Relaxed structures: ScGaAlInO6

In ScGaAlInO6, one Sc atom in 4 was replaced by Mg, Zr or Pb. All runs used one cell of 40 atoms, in which the atoms and the lattice relaxed.

ScGaAlInO6 (R3), relaxed in r2SCAN:
{"group": "R3", "cell": {"a": 5.159, "c": 13.537}, "sites": [["Al", "3a", 0, 0, 0.3521], ["Ga", "3a", 0, 0, 0.8527], ["In", "3a", 0, 0, 0.6355], ["O", "9b", 0.0483, 0.7093, 0.4201], ["O", "9b", 0.0662, 0.3581, 0.921], ["Sc", "3a", 0, 0, 0.1365]]}

ScGaAlInO6 (R3), relaxed in r2SCAN+rVV10:
{"group": "R3", "cell": {"a": 5.15, "c": 13.476}, "sites": [["Al", "3a", 0, 0, 0.6479], ["Ga", "3a", 0, 0, 0.1475], ["In", "3a", 0, 0, 0.3652], ["O", "9b", 0.0057, 0.6235, 0.913], ["O", "9b", 0.0246, 0.4, 0.4121], ["Sc", "3a", 0, 0, 0.864]]}

Mg substituting for Sc in ScGaAlInO6 (R3), 1 in 4, relaxed in r2SCAN:
{"group": "R3", "cell": {"a": 10.299, "c": 13.535}, "sites": [["Al", "3a", 0, 0, 0.6509], ["Al", "9b", 0.0023, 0.5, 0.6471], ["Ga", "3a", 0, 0, 0.1474], ["Ga", "9b", 0.1694, 0.8303, 0.4813], ["In", "3a", 0, 0, 0.3654], ["In", "9b", 0.1674, 0.8323, 0.6967], ["Mg", "3a", 0, 0, 0.8598], ["O", "9b", 0.0234, 0.668, 0.5798], ["O", "9b", 0.0247, 0.1691, 0.5801], ["O", "9b", 0.033, 0.3544, 0.0792], ["O", "9b", 0.0342, 0.8544, 0.0798], ["O", "9b", 0.1449, 0.678, 0.0795], ["O", "9b", 0.1475, 0.4765, 0.5802], ["O", "9b", 0.1539, 0.1355, 0.7445], ["O", "9b", 0.1639, 0.021, 0.2471], ["Sc", "9b", 0.1676, 0.3352, 0.1969]]}

Mg substituting for Sc in ScGaAlInO6 (R3), 1 in 4, relaxed in LDA:
{"group": "R3", "cell": {"a": 10.205, "c": 13.383}, "sites": [["Al", "3a", 0, 0, 0.6505], ["Al", "9b", 0.0021, 0.4999, 0.6471], ["Ga", "3a", 0, 0, 0.1477], ["Ga", "9b", 0.1692, 0.8304, 0.4814], ["In", "3a", 0, 0, 0.3661], ["In", "9b", 0.1676, 0.8323, 0.6972], ["Mg", "3a", 0, 0, 0.8602], ["O", "9b", 0.023, 0.6681, 0.5794], ["O", "9b", 0.0247, 0.1693, 0.5795], ["O", "9b", 0.0336, 0.3544, 0.0792], ["O", "9b", 0.0347, 0.8543, 0.08], ["O", "9b", 0.1451, 0.6787, 0.0794], ["O", "9b", 0.148, 0.4767, 0.58], ["O", "9b", 0.1534, 0.1353, 0.7444], ["O", "9b", 0.1635, 0.0203, 0.2468], ["Sc", "9b", 0.1675, 0.3352, 0.1974]]}

Mg substituting for Sc in ScGaAlInO6 (R3), 1 in 4, relaxed in r2SCAN+rVV10:
{"group": "R3", "cell": {"a": 10.281, "c": 13.472}, "sites": [["Al", "3a", 0, 0, 0.6507], ["Al", "9b", 0.0023, 0.5, 0.6471], ["Ga", "3a", 0, 0, 0.1476], ["Ga", "9b", 0.1693, 0.8303, 0.4814], ["In", "3a", 0, 0, 0.3661], ["In", "9b", 0.1675, 0.8323, 0.6974], ["Mg", "3a", 0, 0, 0.86], ["O", "9b", 0.0237, 0.668, 0.5796], ["O", "9b", 0.0251, 0.1693, 0.5797], ["O", "9b", 0.0332, 0.3547, 0.079], ["O", "9b", 0.0345, 0.8546, 0.0798], ["O", "9b", 0.1447, 0.678, 0.0793], ["O", "9b", 0.1476, 0.4766, 0.58], ["O", "9b", 0.154, 0.1353, 0.7442], ["O", "9b", 0.1639, 0.0213, 0.2469], ["Sc", "9b", 0.1675, 0.3351, 0.1975]]}

Zr substituting for Sc in ScGaAlInO6 (R3), 1 in 4, relaxed in r2SCAN:
{"group": "R3", "cell": {"a": 10.39, "c": 13.511}, "sites": [["Al", "3a", 0, 0, 0.6457], ["Al", "9b", 0.166, 0.8304, 0.9818], ["Ga", "3a", 0, 0, 0.1466], ["Ga", "9b", 0.0056, 0.5029, 0.1464], ["In", "3a", 0, 0, 0.3652], ["In", "9b", 0.0021, 0.501, 0.3687], ["O", "9b", 0.0001, 0.1894, 0.912], ["O", "9b", 0.0237, 0.1698, 0.5801], ["O", "9b", 0.0252, 0.6713, 0.5796], ["O", "9b", 0.0347, 0.8561, 0.0771], ["O", "9b", 0.0359, 0.3561, 0.0782], ["O", "9b", 0.1453, 0.6802, 0.078], ["O", "9b", 0.1537, 0.1286, 0.7474], ["O", "9b", 0.1643, 0.0226, 0.2454], ["Sc", "9b", 0.0019, 0.5008, 0.8634], ["Zr", "3a", 0, 0, 0.8683]]}

Zr substituting for Sc in ScGaAlInO6 (R3), 1 in 4, relaxed in LDA:
{"group": "R3", "cell": {"a": 10.297, "c": 13.332}, "sites": [["Al", "3a", 0, 0, 0.6461], ["Al", "9b", 0.1663, 0.8305, 0.9814], ["Ga", "3a", 0, 0, 0.1466], ["Ga", "9b", 0.0055, 0.5025, 0.1466], ["In", "3a", 0, 0, 0.3662], ["In", "9b", 0.0025, 0.5012, 0.3699], ["O", "9b", 0.0232, 0.17, 0.5799], ["O", "9b", 0.025, 0.6715, 0.5792], ["O", "9b", 0.0351, 0.8563, 0.0764], ["O", "9b", 0.0367, 0.356, 0.078], ["O", "9b", 0.1432, 0.4763, 0.5779], ["O", "9b", 0.1452, 0.6806, 0.0781], ["O", "9b", 0.1529, 0.1277, 0.7477], ["O", "9b", 0.1638, 0.0221, 0.2447], ["Sc", "9b", 0.0018, 0.5009, 0.8639], ["Zr", "3a", 0, 0, 0.8701]]}

Zr substituting for Sc in ScGaAlInO6 (R3), 1 in 4, relaxed in r2SCAN+rVV10:
{"group": "R3", "cell": {"a": 10.373, "c": 13.431}, "sites": [["Al", "3a", 0, 0, 0.646], ["Al", "9b", 0.1662, 0.8306, 0.9816], ["Ga", "3a", 0, 0, 0.1467], ["Ga", "9b", 0.0054, 0.5026, 0.1467], ["In", "3a", 0, 0, 0.3662], ["In", "9b", 0.0022, 0.5011, 0.3699], ["O", "9b", 0.0239, 0.1698, 0.5799], ["O", "9b", 0.0256, 0.6713, 0.5792], ["O", "9b", 0.035, 0.8567, 0.0765], ["O", "9b", 0.0364, 0.3565, 0.0778], ["O", "9b", 0.1431, 0.4764, 0.5781], ["O", "9b", 0.1447, 0.6799, 0.0778], ["O", "9b", 0.1536, 0.1281, 0.7473], ["O", "9b", 0.1642, 0.023, 0.245], ["Sc", "9b", 0.0019, 0.5009, 0.864], ["Zr", "3a", 0, 0, 0.8695]]}

Pb substituting for Sc in ScGaAlInO6 (R3), 1 in 4, spin-polarized, relaxed in r2SCAN:
{"group": "R3", "cell": {"a": 10.394, "c": 13.531}, "sites": [["Al", "3a", 0, 0, 0.6483], ["Al", "9b", 0.1689, 0.83, 0.9819], ["Ga", "3a", 0, 0, 0.147], ["Ga", "9b", 0.0039, 0.5022, 0.1464], ["In", "3a", 0, 0, 0.3648], ["In", "9b", 0.0022, 0.5004, 0.3655], ["O", "9b", 0.0238, 0.1669, 0.5791], ["O", "9b", 0.0241, 0.6684, 0.579], ["O", "9b", 0.0325, 0.854, 0.0769], ["O", "9b", 0.0353, 0.3553, 0.0792], ["O", "9b", 0.1249, 0.455, 0.5797], ["O", "9b", 0.1476, 0.6803, 0.0787], ["O", "9b", 0.1595, 0.135, 0.7429], ["O", "9b", 0.1603, 0.0191, 0.2465], ["Pb", "3a", 0, 0, 0.8798], ["Sc", "9b", 0.1657, 0.334, 0.1975]]}

Pb substituting for Sc in ScGaAlInO6 (R3), 1 in 4, spin-polarized, relaxed in LDA:
{"group": "R3", "cell": {"a": 10.302, "c": 13.371}, "sites": [["Al", "3a", 0, 0, 0.6484], ["Al", "9b", 0.1687, 0.8299, 0.9818], ["Ga", "3a", 0, 0, 0.1471], ["Ga", "9b", 0.0042, 0.5024, 0.1466], ["In", "3a", 0, 0, 0.3655], ["In", "9b", 0.0021, 0.5002, 0.3663], ["O", "9b", 0.0235, 0.167, 0.5788], ["O", "9b", 0.0238, 0.6686, 0.5785], ["O", "9b", 0.033, 0.8539, 0.0767], ["O", "9b", 0.0357, 0.3552, 0.0792], ["O", "9b", 0.1249, 0.4545, 0.5793], ["O", "9b", 0.1478, 0.681, 0.0788], ["O", "9b", 0.1591, 0.1347, 0.7428], ["O", "9b", 0.16, 0.0186, 0.246], ["Pb", "3a", 0, 0, 0.8804], ["Sc", "9b", 0.1657, 0.334, 0.198]]}

Pb substituting for Sc in ScGaAlInO6 (R3), 1 in 4, spin-polarized, relaxed in r2SCAN+rVV10:
{"group": "R3", "cell": {"a": 10.376, "c": 13.463}, "sites": [["Al", "3a", 0, 0, 0.6485], ["Al", "9b", 0.1688, 0.83, 0.9818], ["Ga", "3a", 0, 0, 0.1472], ["Ga", "9b", 0.0038, 0.5022, 0.1466], ["In", "3a", 0, 0, 0.3656], ["In", "9b", 0.0023, 0.5003, 0.3664], ["O", "9b", 0.0242, 0.1669, 0.5789], ["O", "9b", 0.0244, 0.6685, 0.5787], ["O", "9b", 0.0327, 0.8543, 0.0766], ["O", "9b", 0.0356, 0.3557, 0.0789], ["O", "9b", 0.1247, 0.4548, 0.5792], ["O", "9b", 0.1472, 0.6802, 0.0785], ["O", "9b", 0.1594, 0.1347, 0.7428], ["O", "9b", 0.1603, 0.0194, 0.2462], ["Pb", "3a", 0, 0, 0.8807], ["Sc", "9b", 0.1657, 0.3341, 0.1981]]}
